Relaxed structures: Sr3RhN3

In Sr3RhN3, one Rh atom in 4 was replaced by Co, Ga or In. All runs used one cell of 28 atoms, in which the atoms and the lattice relaxed.

Sr3RhN3 (P63/m), relaxed in r2SCAN:
{"group": "P6_3/m", "cell": {"a": 7.653, "c": 5.314}, "sites": [["N", "6h", 0.1067, 0.7039, 0.25], ["Rh", "2c", "1/3", "2/3", 0.25], ["Sr", "6h", 0.095, 0.73, 0.75]]}

Sr3RhN3 (P63/m), relaxed in PBEsol:
{"group": "P6_3/m", "cell": {"a": 7.591, "c": 5.257}, "sites": [["N", "6h", 0.1041, 0.4043, 0.75], ["Rh", "2d", "1/3", "2/3", 0.75], ["Sr", "6h", 0.0941, 0.3639, 0.25]]}

Sr3RhN3 (P63/m), relaxed in HSE12s:
{"group": "P6_3/m", "cell": {"a": 7.584, "c": 5.319}, "sites": [["N", "6h", 0.111, 0.7135, 0.25], ["Rh", "2c", "1/3", "2/3", 0.25], ["Sr", "6h", 0.101, 0.7331, 0.75]]}

Sr3RhN3 (P63/m), relaxed in HSE06:
{"group": "P6_3/m", "cell": {"a": 7.599, "c": 5.338}, "sites": [["N", "6h", 0.1108, 0.7137, 0.25], ["Rh", "2c", "1/3", "2/3", 0.25], ["Sr", "6h", 0.1007, 0.7327, 0.75]]}

Co substituting for Rh in Sr3RhN3 (P63/m), 1 in 4, spin-polarized, relaxed in r2SCAN:
{"group": "P-6", "cell": {"a": 7.658, "c": 10.592}, "sites": [["Co", "1a", 0, 0, 0], ["N", "3j", 0.2495, 0.0288, 0], ["N", "3k", 0.2636, 0.0365, 0.5], ["N", "6l", 0.0721, 0.6333, 0.2503], ["Rh", "1b", 0, 0, 0.5], ["Rh", "2h", "1/3", "2/3", 0.2515], ["Sr", "3j", 0.0371, 0.6226, 0], ["Sr", "3k", 0.0287, 0.6012, 0.5], ["Sr", "6l", 0.3056, 0.0647, 0.2493]]}

Co substituting for Rh in Sr3RhN3 (P63/m), 1 in 4, spin-polarized, relaxed in PBEsol:
{"group": "P-6", "cell": {"a": 7.573, "c": 10.489}, "sites": [["Co", "1a", 0, 0, 0], ["N", "3j", 0.2387, 0.0231, 0], ["N", "3k", 0.2632, 0.0323, 0.5], ["N", "6l", 0.0703, 0.6347, 0.2491], ["Rh", "1b", 0, 0, 0.5], ["Rh", "2h", "1/3", "2/3", 0.2479], ["Sr", "3j", 0.0331, 0.6143, 0], ["Sr", "3k", 0.0318, 0.6039, 0.5], ["Sr", "6l", 0.3054, 0.0651, 0.2512]]}

Ga substituting for Rh in Sr3RhN3 (P63/m), 1 in 4, relaxed in r2SCAN:
{"group": "P-6", "cell": {"a": 7.637, "c": 10.667}, "sites": [["Ga", "1a", 0, 0, 0], ["N", "3j", 0.2652, 0.0354, 0], ["N", "3k", 0.265, 0.0368, 0.5], ["N", "6l", 0.0701, 0.6325, 0.2505], ["Rh", "1b", 0, 0, 0.5], ["Rh", "2h", "1/3", "2/3", 0.2543], ["Sr", "3j", 0.0396, 0.6224, 0], ["Sr", "3k", 0.0334, 0.6055, 0.5], ["Sr", "6l", 0.309, 0.0657, 0.251]]}

Ga substituting for Rh in Sr3RhN3 (P63/m), 1 in 4, relaxed in PBEsol:
{"group": "P-6", "cell": {"a": 7.581, "c": 10.553}, "sites": [["Ga", "1a", 0, 0, 0], ["N", "3j", 0.2669, 0.0346, 0], ["N", "3k", 0.2628, 0.0322, 0.5], ["N", "6l", 0.072, 0.6365, 0.2507], ["Rh", "1b", 0, 0, 0.5], ["Rh", "2h", "1/3", "2/3", 0.2549], ["Sr", "3j", 0.0385, 0.6222, 0], ["Sr", "3k", 0.0317, 0.6049, 0.5], ["Sr", "6l", 0.3101, 0.066, 0.2509]]}

Ga substituting for Rh in Sr3RhN3 (P63/m), 1 in 4, relaxed in HSE06:
{"group": "P-6", "cell": {"a": 7.596, "c": 10.701}, "sites": [["Ga", "1a", 0, 0, 0], ["N", "3j", 0.2661, 0.0367, 0], ["N", "3k", 0.2696, 0.0465, 0.5], ["N", "6l", 0.0652, 0.6245, 0.2512], ["Rh", "1b", 0, 0, 0.5], ["Rh", "2h", "1/3", "2/3", 0.2548], ["Sr", "3j", 0.0415, 0.6225, 0], ["Sr", "3k", 0.0377, 0.6046, 0.5], ["Sr", "6l", 0.3086, 0.0682, 0.2507]]}

In substituting for Rh in Sr3RhN3 (P63/m), 1 in 4, relaxed in r2SCAN:
{"group": "P-6", "cell": {"a": 7.702, "c": 10.686}, "sites": [["In", "1a", 0, 0, 0], ["N", "3j", 0.2938, 0.0478, 0], ["N", "3k", 0.2623, 0.035, 0.5], ["N", "6l", 0.0743, 0.6368, 0.251], ["Rh", "1b", 0, 0, 0.5], ["Rh", "2h", "1/3", "2/3", 0.256], ["Sr", "3j", 0.0372, 0.6144, 0], ["Sr", "3k", 0.0344, 0.6085, 0.5], ["Sr", "6l", 0.3137, 0.0671, 0.2529]]}

In substituting for Rh in Sr3RhN3 (P63/m), 1 in 4, relaxed in PBEsol:
{"group": "P-6", "cell": {"a": 7.64, "c": 10.566}, "sites": [["In", "1a", 0, 0, 0], ["N", "3j", 0.2958, 0.0471, 0], ["N", "3k", 0.2607, 0.0317, 0.5], ["N", "6l", 0.0755, 0.6396, 0.2513], ["Rh", "1b", 0, 0, 0.5], ["Rh", "2h", "1/3", "2/3", 0.2562], ["Sr", "3j", 0.0369, 0.615, 0], ["Sr", "3k", 0.0329, 0.6075, 0.5], ["Sr", "6l", 0.314, 0.0675, 0.2521]]}

In substituting for Rh in Sr3RhN3 (P63/m), 1 in 4, relaxed in HSE06:
{"group": "P-6", "cell": {"a": 7.653, "c": 10.731}, "sites": [["In", "1a", 0, 0, 0], ["N", "3j", 0.293, 0.048, 0], ["N", "3k", 0.2685, 0.0466, 0.5], ["N", "6l", 0.0685, 0.6285, 0.2519], ["Rh", "1b", 0, 0, 0.5], ["Rh", "2h", "1/3", "2/3", 0.2566], ["Sr", "3j", 0.0384, 0.6136, 0], ["Sr", "3k", 0.04, 0.6085, 0.5], ["Sr", "6l", 0.3126, 0.0687, 0.2528]]}
